Hexagonal Ta3Ir3Ge2Si from first principles

Ta3Ir3Ge2Si was derived from Ti3Co3Ge2Si (P-6; itself made from TiCoGe by substitution) by replacing Ti by Ta, then replacing Co by Ir.

Method
GPAW relaxed the cell in PBEsol, with GPAW's PBE PAW data sets, plane waves to 650 eV, Gaussian smearing of 0.1 eV. That geometry also served for r2SCAN (VASP). A copy was also relaxed with the machine-learned potential MACE-MPA-0.

Computing times, on virtual CPUs of a shared server
Method | k-points | One run
PBEsol (GPAW) | 6×6×9 | 96 s on 6 CPUs
r2SCAN (VASP) | 6×6×9 | not given
MACE-MPA-0 | n/a | under 1 s on 1 CPU
One run is the wall time to compute the 9-atom cell from scratch, at fixed geometry with those k-points, plus any analysis of its bands, orbitals and charges, which differs between methods.

The density of states is a broadened average over interpolated bands, and can be 20% or more from the value at the Fermi level itself.

Structure
data_Ta3Ir3Ge2Si
_symmetry_space_group_name_H-M 'P-6'
_symmetry_Int_Tables_number 174
_cell_length_a 6.419
_cell_length_b 6.419
_cell_length_c 3.827
_cell_angle_alpha 90
_cell_angle_beta 90
_cell_angle_gamma 120
loop_
_atom_site_label
_atom_site_fract_x
_atom_site_fract_y
_atom_site_fract_z
Si1 0 0 0
Ta1 0.2459 0.3278 0.5
Ir1 0.4021 0.0781 0
Ge1 0.3333 0.6667 0
Ge2 0.6667 0.3333 0.5

Stability
At 0 K, MACE-MPA-0 finds a vibration that is very soft or unstable.

Properties
Property | Method and value
Formation energy (eV/atom) | PBEsol gives −0.518, MACE-MPA-0 gives −0.479
Volume per atom (Å³) | PBEsol gives 15.18, MACE-MPA-0 gives 15.36
Bulk modulus (GPa) | MACE-MPA-0 gives 243
Density of states at E_F (states/eV per atom) | PBEsol gives 0.91, r2SCAN gives 0.77

It has no band gap in PBEsol, and the states at the Fermi level are mainly Ir d and Ta d.